Crystal record: Ba2PrRuO6 (P4/mmm)

Ba2PrRuO6 was built from Ba2PrRuO6 (Fm-3m) by rearranging the Ru and Pr atoms into a pattern of space group P4/mmm.

The geometry is from PBEsol (VASP, 520 eV cutoff) under symmetry constraints. Single-point runs followed with HLE17 (VASP). Values from the machine-learned potential MACE-MPA-0 follow a separate relaxation.

Computing times, on virtual CPUs of a shared Intel Xeon server
Method | k-points | One run
PBEsol (VASP) | 5×5×7 | not given
HLE17 (VASP) | 5×5×7 | not given
HSE06 (VASP) | 3×3×4 | not given
MACE-MPA-0 | n/a | under 1 s on 1 CPU
PBEsol+DMFT (w2dynamics) | 8×6×6 | 7.8 min on 8 CPUs
One run is the wall time to compute the 10-atom cell from scratch, at fixed geometry with those k-points, plus any analysis of its bands, orbitals and charges, which differs between methods. DMFT's k-points and times are for primitive cells, which can have fewer atoms, and one run covers its bands and all the iterations of its loop.

PBEsol: Without U the 4f levels lie too near the Fermi level. HLE17: Without U the 4f levels lie too near the Fermi level. HLE17 is the meta-GGA TPSS with its exchange raised by a quarter and its correlation halved, for band gaps. The density of states is a broadened average over interpolated bands, and can be 20% or more from the value at the Fermi level itself. The spins were started parallel, and another order may lie lower.

data_Ba2PrRuO6
_symmetry_space_group_name_H-M 'P4/mmm'
_symmetry_Int_Tables_number 123
_cell_length_a 5.896
_cell_length_b 5.896
_cell_length_c 4.179
_cell_angle_alpha 90
_cell_angle_beta 90
_cell_angle_gamma 90
loop_
_atom_site_label
_atom_site_fract_x
_atom_site_fract_y
_atom_site_fract_z
O1 0 0 0
O2 0.5 0.5 0
O3 0.2368 0.2368 0.5
Ru1 0 0 0.5
Pr1 0.5 0.5 0.5
Ba1 0 0.5 0

Property | Method and value
Formation energy (eV/atom) | PBEsol gives −2.532, MACE-MPA-0 gives −2.379
Spin moment per atom (μB) | PBEsol gives 0.27, HLE17 gives 0.41
Volume per atom (Å³) | PBEsol gives 14.53, MACE-MPA-0 gives 16.37
Bulk modulus (GPa) | MACE-MPA-0 gives 115
Density of states at E_F (states/eV per atom) | PBEsol gives 0.62, HLE17 gives 0.41

It has no band gap in PBEsol, and the states at the Fermi level are mainly Pr f and Ru d. Dynamical mean-field theory (PBEsol+DMFT in w2dynamics; U = 4.8 eV and J = 0.62 eV on Ru d; a static U of 8 eV on O p; no 4f states) describes the paramagnet at 600 K. Such results depend on U and J, and some true Mott insulators stay metals. The paramagnet is a metal whose carriers scatter strongly off the large moments of Ru, so no mass enhancement is given. It has unscreened d moments of up to 2.2 μB.

At 0 K, MACE-MPA-0 finds it unstable, with imaginary vibration at the zone centre (down to 317i cm⁻¹).